Relaxed structures: Fe3Sn

One point defect at a time was put into Fe3Sn: Fe vacancy (next to 4 Fe and 4 Sn); Sn vacancy; Fe-on-Sn antisite. The perfect cell has 32 atoms. Its lattice was held, and the atoms relaxed.

A neutral Fe-on-Sn antisite in Fe3Sn (Fm-3m), 32-atom cell, spin-polarized, relaxed in PBEsol:
{"group": "Fm-3m", "cell": {"a": 11.828}, "sites": [["Fe", "4a", 0, 0, 0], ["Fe", "8c", 0.25, 0.25, 0.25], ["Fe", "24e", 0, 0, 0.2492], ["Fe", "32f", 0.1176, 0.1176, 0.1176], ["Fe", "32f", 0.1253, 0.1253, 0.3747], ["Sn", "4b", 0, 0, 0.5], ["Sn", "24d", 0, 0.25, 0.25]]}
